Relaxed structures: ZnSiP2

In ZnSiP2, one Si atom in 8 was replaced by Ge or Sb. All runs used one cell of 32 atoms, in which the atoms and the lattice relaxed.

ZnSiP2 (I-42d), relaxed in r2SCAN+SOC (our DFT code):
{"group": "I-42d", "cell": {"a": 5.38, "c": 10.458}, "sites": [["P", "8d", 0.2331, 0.25, 0.625], ["Si", "4b", 0, 0, 0.5], ["Zn", "4a", 0, 0, 0]]}

Ge substituting for Si in ZnSiP2 (I-42d), 1 in 8, relaxed in r2SCAN (our DFT code):
{"group": "I-4", "cell": {"a": 7.621, "c": 20.979}, "sites": [["Ge", "2b", 0, 0, 0.5], ["P", "8g", 0.008, 0.7525, 0.5645], ["P", "8g", 0.0083, 0.2572, 0.8117], ["P", "8g", 0.0087, 0.7586, 0.0625], ["P", "8g", 0.009, 0.2593, 0.3127], ["Si", "2a", 0, 0, 0], ["Si", "2c", 0, 0.5, 0.25], ["Si", "2d", 0, 0.5, 0.75], ["Si", "8g", 0.2485, 0.249, 0.8745], ["Zn", "4e", 0, 0, 0.2511], ["Zn", "4f", 0, 0.5, 0.0001], ["Zn", "8g", 0.2485, 0.2493, 0.1257]]}

Ge substituting for Si in ZnSiP2 (I-42d), 1 in 8, relaxed in PBEsol (our DFT code):
{"group": "I-4", "cell": {"a": 7.589, "c": 20.928}, "sites": [["Ge", "2b", 0, 0, 0.5], ["P", "8g", 0.0067, 0.7513, 0.5645], ["P", "8g", 0.0072, 0.256, 0.8116], ["P", "8g", 0.0076, 0.7575, 0.0625], ["P", "8g", 0.0079, 0.2583, 0.3127], ["Si", "2a", 0, 0, 0], ["Si", "2c", 0, 0.5, 0.25], ["Si", "2d", 0, 0.5, 0.75], ["Si", "8g", 0.2485, 0.249, 0.8745], ["Zn", "4e", 0, 0, 0.2512], ["Zn", "4f", 0, 0.5, 0.0001], ["Zn", "8g", 0.2483, 0.2493, 0.1257]]}

Ge substituting for Si in ZnSiP2 (I-42d), 1 in 8, relaxed in r2SCAN+SOC (our DFT code):
{"group": "I-4", "cell": {"a": 7.621, "c": 20.978}, "sites": [["Ge", "2b", 0, 0, 0.5], ["P", "8g", 0.0079, 0.7525, 0.5645], ["P", "8g", 0.0083, 0.2572, 0.8117], ["P", "8g", 0.0087, 0.7586, 0.0625], ["P", "8g", 0.009, 0.2593, 0.3127], ["Si", "2a", 0, 0, 0], ["Si", "2c", 0, 0.5, 0.25], ["Si", "2d", 0, 0.5, 0.75], ["Si", "8g", 0.2485, 0.249, 0.8745], ["Zn", "4e", 0, 0, 0.2511], ["Zn", "4f", 0, 0.5, 0.0001], ["Zn", "8g", 0.2486, 0.2493, 0.1257]]}

Ge substituting for Si in ZnSiP2 (I-42d), 1 in 8, relaxed in LDA (CP2K):
{"group": "I-4", "cell": {"a": 7.532, "c": 20.781}, "sites": [["Ge", "2b", 0, 0, 0.5], ["P", "8g", 0.0065, 0.7518, 0.5643], ["P", "8g", 0.0072, 0.2561, 0.8117], ["P", "8g", 0.0075, 0.7574, 0.0625], ["P", "8g", 0.0077, 0.258, 0.3127], ["Si", "2a", 0, 0, 0], ["Si", "2c", 0, 0.5, 0.25], ["Si", "2d", 0, 0.5, 0.75], ["Si", "8g", 0.2487, 0.2492, 0.8746], ["Zn", "4e", 0, 0, 0.251], ["Zn", "4f", 0, 0.5, 0.0001], ["Zn", "8g", 0.2484, 0.2493, 0.1257]]}

Sb substituting for Si in ZnSiP2 (I-42d), 1 in 8, relaxed in r2SCAN (our DFT code):
{"group": "I-4", "cell": {"a": 7.66, "c": 21.207}, "sites": [["P", "8g", 0.0067, 0.2517, 0.8083], ["P", "8g", 0.0085, 0.7295, 0.5706], ["P", "8g", 0.009, 0.7604, 0.0629], ["P", "8g", 0.011, 0.2624, 0.314], ["Sb", "2b", 0, 0, 0.5], ["Si", "2a", 0, 0, 0], ["Si", "2c", 0, 0.5, 0.25], ["Si", "2d", 0, 0.5, 0.75], ["Si", "8g", 0.2414, 0.2456, 0.8726], ["Zn", "4e", 0, 0, 0.2557], ["Zn", "4f", 0, 0.5, 0.0023], ["Zn", "8g", 0.2443, 0.2463, 0.1278]]}

Sb substituting for Si in ZnSiP2 (I-42d), 1 in 8, relaxed in PBEsol (our DFT code):
{"group": "I-4", "cell": {"a": 7.632, "c": 21.073}, "sites": [["P", "8g", 0.0058, 0.251, 0.8085], ["P", "8g", 0.0067, 0.7288, 0.5703], ["P", "8g", 0.0081, 0.7594, 0.0628], ["P", "8g", 0.0097, 0.2612, 0.314], ["Sb", "2b", 0, 0, 0.5], ["Si", "2a", 0, 0, 0], ["Si", "2c", 0, 0.5, 0.25], ["Si", "2d", 0, 0.5, 0.75], ["Si", "8g", 0.2419, 0.2457, 0.8727], ["Zn", "4e", 0, 0, 0.2556], ["Zn", "4f", 0, 0.5, 0.0028], ["Zn", "8g", 0.2437, 0.2465, 0.1277]]}

Sb substituting for Si in ZnSiP2 (I-42d), 1 in 8, relaxed in r2SCAN+SOC (our DFT code):
{"group": "I-4", "cell": {"a": 7.659, "c": 21.207}, "sites": [["P", "8g", 0.0067, 0.2517, 0.8083], ["P", "8g", 0.0085, 0.7296, 0.5706], ["P", "8g", 0.0089, 0.7604, 0.0628], ["P", "8g", 0.011, 0.2624, 0.314], ["Sb", "2b", 0, 0, 0.5], ["Si", "2a", 0, 0, 0], ["Si", "2c", 0, 0.5, 0.25], ["Si", "2d", 0, 0.5, 0.75], ["Si", "8g", 0.2414, 0.2455, 0.8726], ["Zn", "4e", 0, 0, 0.2557], ["Zn", "4f", 0, 0.5, 0.0023], ["Zn", "8g", 0.2443, 0.2463, 0.1278]]}

Sb substituting for Si in ZnSiP2 (I-42d), 1 in 8, relaxed in LDA (CP2K):
{"group": "I-4", "cell": {"a": 7.576, "c": 20.933}, "sites": [["P", "8g", 0.0057, 0.2509, 0.8085], ["P", "8g", 0.0065, 0.7285, 0.5703], ["P", "8g", 0.0079, 0.7594, 0.0629], ["P", "8g", 0.0095, 0.261, 0.3139], ["Sb", "2b", 0, 0, 0.5], ["Si", "2a", 0, 0, 0], ["Si", "2c", 0, 0.5, 0.25], ["Si", "2d", 0, 0.5, 0.75], ["Si", "8g", 0.242, 0.2457, 0.8727], ["Zn", "4e", 0, 0, 0.2555], ["Zn", "4f", 0, 0.5, 0.0029], ["Zn", "8g", 0.2437, 0.2465, 0.1277]]}
